Relaxed structures: Sn2Si6C7Ge

Biaxial strain was applied to Sn2Si6C7Ge in the (0001) plane. Positive strain is tensile. Indices refer to the conventional cell of the ordered crystal (P3m1). The atoms and the rest of the lattice relaxed, so that the only stress is the imposed one.

Sn2Si6C7Ge (P3m1), +0.8% biaxial strain in the (0001) plane, relaxed in PBE (GPAW) (doubtful):
{"group": "P3m1", "cell": {"a": 3.313, "c": 22.192}, "sites": [["C", "1a", 0, 0, 0.2456], ["C", "1a", 0, 0, 0.4929], ["C", "1a", 0, 0, 0.7691], ["C", "1a", 0, 0, 0.9949], ["C", "1b", "1/3", "2/3", 0.1064], ["C", "1c", "2/3", "1/3", 0.3822], ["C", "1c", "2/3", "1/3", 0.8817], ["Ge", "1b", "1/3", "2/3", 0.6361], ["Si", "1a", 0, 0, 0.0807], ["Si", "1a", 0, 0, 0.5782], ["Si", "1a", 0, 0, 0.8561], ["Si", "1b", "1/3", "2/3", 0.7448], ["Si", "1c", "2/3", "1/3", 0.4661], ["Si", "1c", "2/3", "1/3", 0.9682], ["Sn", "1a", 0, 0, 0.3427], ["Sn", "1b", "1/3", "2/3", 0.2063]]}

Sn2Si6C7Ge (P3m1), +1.6% biaxial strain in the (0001) plane, relaxed in PBE (GPAW):
{"group": "P3m1", "cell": {"a": 3.339, "c": 22.107}, "sites": [["C", "1a", 0, 0, 0.2456], ["C", "1a", 0, 0, 0.4934], ["C", "1a", 0, 0, 0.7686], ["C", "1a", 0, 0, 0.9947], ["C", "1b", "1/3", "2/3", 0.1064], ["C", "1c", "2/3", "1/3", 0.3823], ["C", "1c", "2/3", "1/3", 0.8813], ["Ge", "1b", "1/3", "2/3", 0.6352], ["Si", "1a", 0, 0, 0.0808], ["Si", "1a", 0, 0, 0.5791], ["Si", "1a", 0, 0, 0.8557], ["Si", "1b", "1/3", "2/3", 0.7441], ["Si", "1c", "2/3", "1/3", 0.4666], ["Si", "1c", "2/3", "1/3", 0.9681], ["Sn", "1a", 0, 0, 0.3433], ["Sn", "1b", "1/3", "2/3", 0.2068]]}

Sn2Si6C7Ge (P3m1), +2.4% biaxial strain in the (0001) plane, relaxed in PBE (GPAW):
{"group": "P3m1", "cell": {"a": 3.366, "c": 22.037}, "sites": [["C", "1a", 0, 0, 0.2456], ["C", "1a", 0, 0, 0.4937], ["C", "1a", 0, 0, 0.7682], ["C", "1a", 0, 0, 0.9946], ["C", "1b", "1/3", "2/3", 0.1065], ["C", "1c", "2/3", "1/3", 0.3822], ["C", "1c", "2/3", "1/3", 0.881], ["Ge", "1b", "1/3", "2/3", 0.6344], ["Si", "1a", 0, 0, 0.081], ["Si", "1a", 0, 0, 0.5799], ["Si", "1a", 0, 0, 0.8555], ["Si", "1b", "1/3", "2/3", 0.7436], ["Si", "1c", "2/3", "1/3", 0.467], ["Si", "1c", "2/3", "1/3", 0.968], ["Sn", "1a", 0, 0, 0.3437], ["Sn", "1b", "1/3", "2/3", 0.2073]]}

Sn2Si6C7Ge (P3m1), +2.4% biaxial strain in the (0001) plane, other dimensions held, relaxed in PBE (GPAW):
{"group": "P3m1", "cell": {"a": 3.366, "c": 22.261}, "sites": [["C", "1a", 0, 0, 0.2457], ["C", "1a", 0, 0, 0.4936], ["C", "1a", 0, 0, 0.7685], ["C", "1a", 0, 0, 0.9948], ["C", "1b", "1/3", "2/3", 0.1066], ["C", "1c", "2/3", "1/3", 0.3823], ["C", "1c", "2/3", "1/3", 0.8813], ["Ge", "1b", "1/3", "2/3", 0.6344], ["Si", "1a", 0, 0, 0.0809], ["Si", "1a", 0, 0, 0.5793], ["Si", "1a", 0, 0, 0.8555], ["Si", "1b", "1/3", "2/3", 0.7437], ["Si", "1c", "2/3", "1/3", 0.4666], ["Si", "1c", "2/3", "1/3", 0.968], ["Sn", "1a", 0, 0, 0.3435], ["Sn", "1b", "1/3", "2/3", 0.2072]]}
